Relaxed structures: Hf2WIrO8

One point defect at a time was put into Hf2WIrO8: Hf vacancy (site 1 of 2); W-on-Hf antisite (site 1 of 2); Hf vacancy (site 2 of 2). The perfect cell has 24 atoms. Its lattice was held, and the atoms relaxed.

A neutral Hf vacancy (site 1 of 2) in Hf2WIrO8 (Cmm2), 24-atom cell, relaxed in r2SCAN:
23
Lattice="0 6.7851 0 -6.8061 0 0 3.4031 -3.3925 6.1502" pbc="T T T"
Hf 0 0 0.054
Hf 0 3.393 1.536
O -5.55 0 1.673
O -1.256 0 1.673
O -4.706 3.393 1.65
O -2.1 3.393 1.65
W 0 0 3.011
O 0 1.974 3.108
W -3.403 3.393 3.129
O 0 4.811 3.108
O -3.403 -1.543 3.302
O -3.403 1.543 3.302
Ir -3.403 0 4.526
O -1.359 0 4.48
O 1.359 0 4.48
O -2.024 3.393 4.554
Ir 0 3.393 4.637
O 2.024 3.393 4.554
O 0 -1.984 5.879
O 0 1.984 5.879
O -3.403 -1.326 6.113
Hf 0 0 6.126
O -3.403 1.326 6.113

A neutral Hf vacancy (site 1 of 2) in Hf2WIrO8 (Cmm2), 24-atom cell, relaxed in PBEsol:
23
Lattice="0 6.801 0 -6.8098 0 0 3.4049 -3.4005 6.077" pbc="T T T"
Hf 0 0 0.071
Hf 0 3.401 1.53
O -5.547 0 1.642
O -1.263 0 1.642
O -4.716 3.401 1.63
O -2.094 3.401 1.63
W 0 0 2.995
O 0 1.969 3.077
W -3.405 3.4 3.111
O 0 4.832 3.077
O -3.405 -1.542 3.28
O -3.405 1.542 3.28
O -1.382 0 4.418
O 1.382 0 4.418
Ir -3.405 0 4.477
O -1.996 3.401 4.481
O 1.996 3.401 4.481
Ir 0 3.401 4.569
O 0 -1.976 5.803
O 0 1.976 5.803
O -3.405 -1.335 6.026
O -3.405 1.335 6.026
Hf 0 0 6.071

A neutral W-on-Hf antisite (site 1 of 2) in Hf2WIrO8 (Cmm2), 24-atom cell, relaxed in r2SCAN:
24
Lattice="0 6.7851 0 -6.8061 0 0 3.4031 -3.3925 6.1502" pbc="T T T"
Hf 0 0 0.011
O -3.403 1.268 0.076
O -3.403 5.517 0.076
Hf 0 3.393 1.536
W -3.403 0 1.577
O -4.725 3.393 1.616
O -2.081 3.393 1.616
O -5.357 0 1.709
O -1.449 0 1.709
O -3.403 -1.456 2.957
O -3.403 1.456 2.957
W 0 0 3.1
O 0 1.946 3.065
W -3.403 3.393 3.147
O 0 4.839 3.065
Ir -3.403 0 4.475
O -1.354 0 4.571
O 1.354 0 4.571
O -2.063 3.393 4.569
Ir 0 3.393 4.568
O 2.063 3.393 4.569
O -3.403 -1.322 6.081
Hf 0 0 6.102
O -3.403 1.322 6.081

A neutral W-on-Hf antisite (site 1 of 2) in Hf2WIrO8 (Cmm2), 24-atom cell, relaxed in PBEsol:
24
Lattice="0 6.801 0 -6.8098 0 0 3.4049 -3.4005 6.077" pbc="T T T"
Hf 0 0 0.008
O -3.405 1.266 0.07
O -3.405 5.535 0.07
Hf 0 3.401 1.524
W -3.405 0 1.585
O -4.731 3.401 1.603
O -2.078 3.401 1.603
O -5.355 0 1.702
O -1.455 0 1.702
O -3.405 -1.471 2.933
O -3.405 1.471 2.933
O 0 1.949 3.04
O 0 4.852 3.04
W 0 0 3.06
W -3.405 3.401 3.12
Ir -3.405 0 4.389
O -1.37 0 4.51
O 1.37 0 4.51
O -2.039 3.4 4.517
Ir 0 3.401 4.508
O 2.039 3.4 4.517
O -3.405 -1.32 5.979
Hf 0 0 6.022
O -3.405 1.32 5.979

A neutral Hf vacancy (site 2 of 2) in Hf2WIrO8 (Cmm2), 24-atom cell, relaxed in r2SCAN:
23
Lattice="0 6.7851 0 -6.8061 0 0 3.4031 -3.3925 6.1502" pbc="T T T"
Hf -3.403 3.393 0.03
Hf 0 3.393 1.444
Hf -3.403 0 1.504
O -4.691 3.393 1.67
O -2.115 3.393 1.67
O -5.439 0 1.801
O -1.367 0 1.801
W 0 0 2.961
O -3.403 -1.428 3.1
O -3.403 1.428 3.1
O 0 1.944 3.103
O 0 4.842 3.103
W -3.403 3.393 3.313
O -1.976 3.393 4.413
O 1.976 3.393 4.413
Ir 0 3.393 4.538
Ir -3.403 0 4.599
O -1.354 0 4.567
O 1.354 0 4.567
O -3.403 -1.273 6.049
O -3.403 1.273 6.049
O 0 -2.073 6.086
O 0 2.073 6.086

A neutral Hf vacancy (site 2 of 2) in Hf2WIrO8 (Cmm2), 24-atom cell, relaxed in PBEsol:
23
Lattice="0 6.801 0 -6.8098 0 0 3.4049 -3.4005 6.077" pbc="T T T"
Hf -3.405 3.401 0.029
Hf 0 3.401 1.433
Hf -3.405 0 1.491
O -4.693 3.401 1.658
O -2.116 3.401 1.658
O -5.437 0 1.765
O -1.373 0 1.765
W 0 0 2.925
O -3.405 -1.434 3.069
O -3.405 1.434 3.069
O 0 1.943 3.074
O 0 4.858 3.074
W -3.405 3.4 3.277
O -1.961 3.401 4.371
O 1.961 3.401 4.371
Ir -3.405 0 4.533
O -1.367 0 4.514
O 1.367 0 4.514
Ir 0 3.401 4.48
O 0 -2.072 6
O -3.405 -1.277 5.975
O -3.405 1.277 5.975
O 0 2.072 6
